Relaxed structures: IrPd3Al4

One point defect at a time was put into IrPd3Al4: Al vacancy (next to 6 Al, 1 Ir and 6 Pd); Ir vacancy. The perfect cell has 32 atoms. Its lattice was held, and the atoms relaxed.

IrPd3Al4 (R3), relaxed in r2SCAN:
{"group": "R3", "cell": {"a": 6.911, "c": 8.297}, "sites": [["Al", "3a", 0, 0, 0.6991], ["Al", "9b", 0.1063, 0.394, 0.8986], ["Ir", "3a", 0, 0, 0.9994], ["Pd", "9b", 0.0311, 0.7704, 0.4702]]}

IrPd3Al4 (R3), relaxed in PBEsol:
{"group": "R3", "cell": {"a": 6.886, "c": 8.292}, "sites": [["Al", "3a", 0, 0, 0.3014], ["Al", "9b", 0.0454, 0.2721, 0.7677], ["Ir", "3a", 0, 0, 0.0011], ["Pd", "9b", 0.1034, 0.6975, 0.1965]]}

IrPd3Al4 (R3), relaxed in r2SCAN+SOC:
{"group": "R3", "cell": {"a": 6.91, "c": 8.297}, "sites": [["Al", "3a", 0, 0, 0.3009], ["Al", "9b", 0.0456, 0.2726, 0.7681], ["Ir", "3a", 0, 0, 0.0007], ["Pd", "9b", 0.1036, 0.6977, 0.1964]]}

A neutral Al vacancy (next to 6 Al, 1 Ir and 6 Pd) in IrPd3Al4 (R3), 32-atom cell, relaxed in r2SCAN:
{"group": "R3", "cell": {"a": 13.823, "c": 8.297}, "sites": [["Al", "9b", 0.0005, 0.5001, 0.3005], ["Al", "9b", 0.0509, 0.8583, 0.1054], ["Al", "9b", 0.0544, 0.3572, 0.1017], ["Al", "9b", 0.1345, 0.1113, 0.7675], ["Al", "9b", 0.1452, 0.6971, 0.1003], ["Ir", "3a", 0, 0, 0.0028], ["Ir", "9b", 0.0001, 0.5003, 0.9997], ["Pd", "9b", 0.0157, 0.6303, 0.5289], ["Pd", "9b", 0.0171, 0.1299, 0.5278], ["Pd", "9b", 0.0369, 0.2194, 0.8653], ["Pd", "9b", 0.1824, 0.4642, 0.8616]]}

A neutral Al vacancy (next to 6 Al, 1 Ir and 6 Pd) in IrPd3Al4 (R3), 32-atom cell, relaxed in PBEsol:
{"group": "R3", "cell": {"a": 13.773, "c": 8.292}, "sites": [["Al", "9b", 0.0007, 0.5003, 0.3012], ["Al", "9b", 0.051, 0.8584, 0.1061], ["Al", "9b", 0.0544, 0.3571, 0.1014], ["Al", "9b", 0.1343, 0.1112, 0.7669], ["Al", "9b", 0.1458, 0.6973, 0.0993], ["Ir", "3a", 0, 0, 0.0029], ["Ir", "9b", 0.1666, 0.8329, 0.3336], ["Pd", "9b", 0.0156, 0.6306, 0.5291], ["Pd", "9b", 0.017, 0.1297, 0.5271], ["Pd", "9b", 0.0369, 0.219, 0.8655], ["Pd", "9b", 0.1821, 0.4641, 0.8617]]}

A neutral Ir vacancy in IrPd3Al4 (R3), 32-atom cell, relaxed in r2SCAN:
{"group": "R3", "cell": {"a": 13.823, "c": 8.297}, "sites": [["Al", "3a", 0, 0, 0.2864], ["Al", "9b", 0.0522, 0.3545, 0.1004], ["Al", "9b", 0.0529, 0.8567, 0.1059], ["Al", "9b", 0.1379, 0.1149, 0.7627], ["Al", "9b", 0.1438, 0.6962, 0.1011], ["Al", "9b", 0.1664, 0.3348, 0.6361], ["Ir", "9b", 0.1659, 0.3336, 0.3347], ["Pd", "9b", 0.0156, 0.1304, 0.5287], ["Pd", "9b", 0.0169, 0.6313, 0.533], ["Pd", "9b", 0.0368, 0.214, 0.8652], ["Pd", "9b", 0.1848, 0.4668, 0.8631]]}

A neutral Ir vacancy in IrPd3Al4 (R3), 32-atom cell, relaxed in PBEsol:
{"group": "R3", "cell": {"a": 13.773, "c": 8.292}, "sites": [["Al", "3a", 0, 0, 0.2868], ["Al", "9b", 0.0524, 0.3545, 0.1002], ["Al", "9b", 0.0526, 0.8571, 0.1047], ["Al", "9b", 0.1371, 0.1142, 0.7634], ["Al", "9b", 0.1438, 0.6966, 0.1009], ["Al", "9b", 0.1664, 0.3345, 0.6366], ["Ir", "9b", 0.166, 0.3335, 0.3351], ["Pd", "9b", 0.0154, 0.1302, 0.5285], ["Pd", "9b", 0.0167, 0.6312, 0.5327], ["Pd", "9b", 0.0365, 0.2144, 0.865], ["Pd", "9b", 0.1842, 0.4663, 0.8634]]}

A neutral Ir vacancy in IrPd3Al4 (R3), 32-atom cell, relaxed in r2SCAN+SOC:
{"group": "R3", "cell": {"a": 13.82, "c": 8.297}, "sites": [["Al", "3a", 0, 0, 0.2864], ["Al", "9b", 0.0522, 0.3544, 0.1005], ["Al", "9b", 0.0529, 0.8567, 0.1058], ["Al", "9b", 0.1379, 0.115, 0.7627], ["Al", "9b", 0.1438, 0.6963, 0.1012], ["Al", "9b", 0.1664, 0.3348, 0.6362], ["Ir", "9b", 0.1659, 0.3336, 0.3347], ["Pd", "9b", 0.0156, 0.1304, 0.5287], ["Pd", "9b", 0.0168, 0.6312, 0.5329], ["Pd", "9b", 0.0367, 0.214, 0.8652], ["Pd", "9b", 0.1848, 0.4668, 0.8632]]}
